Computed properties of AgHg2TlS4 (I-42m)

The starting structure is a calculated one from the Alexandria database (agm004872960).

How was it computed?
r2SCAN: meta-GGA DFT (our DFT code), gave the structure
PBEsol: plane-wave DFT (our DFT code), relaxed for itself
PET-OMat-S: machine-learned potential, relaxed for itself

Computing times, on virtual CPUs of a shared AMD EPYC server
Method | k-points | One run
r2SCAN (our DFT code) | 7×7×7 | 92 s on 1 CPU
r2SCAN (VASP) | 7×7×7 | not given
PBEsol (our DFT code) | 7×7×7 | 58 s on 1 CPU
r2SCAN+SOC (our DFT code) | 7×7×7 | 78 s on 2 CPUs
SCAN+rVV10 (VASP) | 7×7×7 | not given
HSE06 (our DFT code) | 2×2×2 | 35 s on 1 CPU
HSE06 (VASP) | 2×2×2 | not given
PET-OMat-S | n/a | under 1 s on 1 CPU
One run is the wall time to compute the 8-atom cell from scratch, at fixed geometry with those k-points, plus any analysis of its bands, orbitals and charges, which differs between methods. Semilocal runs correct the energies, forces and stresses of HSE06 (our DFT code) and HSE06 (VASP) for a coarse k-mesh, and a single run's time leaves them out.

The formation energy's elemental references include the S8 molecule.

Where are the atoms?
data_AgHg2TlS4
_symmetry_space_group_name_H-M 'I-42m'
_symmetry_Int_Tables_number 121
_cell_length_a 5.933
_cell_length_b 5.933
_cell_length_c 11.763
_cell_angle_alpha 90
_cell_angle_beta 90
_cell_angle_gamma 90
loop_
_atom_site_label
_atom_site_fract_x
_atom_site_fract_y
_atom_site_fract_z
S1 0.2482 0.2482 0.3762
Ag1 0 0 0.5
Hg1 0 0.5 0.25
Tl1 0 0 0

Tl has 4 S at 2.57 Å; Ag has 4 S at 2.54 Å; Hg has 4 S at 2.57 Å.

What does the calculation predict?
Property | r2SCAN | PBEsol | PET-OMat-S
Formation energy (eV/atom) | −0.236 | −0.179 | −0.140
Bulk modulus (GPa) | n/a | 59 | 48
Shear modulus (GPa) | n/a | 15 | 16

What is known of its stability?
At 0 K, PBEsol finds no imaginary vibration at the zone centre.